Relaxed structures: In2AsSb

In In2AsSb, every In atom was replaced by Al or Ga. Each began in the structure of In2AsSb, and the atoms and the lattice relaxed within its symmetry.

In2AsSb (P-4m2), unstable to distortion according to a learned potential, relaxed in PBE (GPAW):
{"group": "P-4m2", "cell": {"a": 5.669, "c": 3.206}, "sites": [["As", "1b", 0.5, 0.5, 0], ["In", "2g", 0, 0.5, 0.8363], ["Sb", "1d", 0, 0, 0.5]]}

Al2AsSb (P-4m2), unstable to distortion according to a learned potential, relaxed in PBE (GPAW):
{"group": "P-4m2", "cell": {"a": 5.201, "c": 3.127}, "sites": [["Al", "2g", 0, 0.5, 0.8541], ["As", "1b", 0.5, 0.5, 0], ["Sb", "1d", 0, 0, 0.5]]}

Ga2AsSb (P-4m2), unstable to distortion according to a learned potential, relaxed in PBE (GPAW):
{"group": "P-4m2", "cell": {"a": 5.35, "c": 3.041}, "sites": [["As", "1b", 0.5, 0.5, 0], ["Ga", "2g", 0, 0.5, 0.8344], ["Sb", "1d", 0, 0, 0.5]]}

Ga2AsSb (P-4m2), held on the lattice of In2AsSb, relaxed in PBE (GPAW):
{"group": "P-4m2", "cell": {"a": 5.669, "c": 3.207}, "sites": [["As", "1b", 0.5, 0.5, 0], ["Ga", "2g", 0, 0.5, 0.831], ["Sb", "1d", 0, 0, 0.5]]}
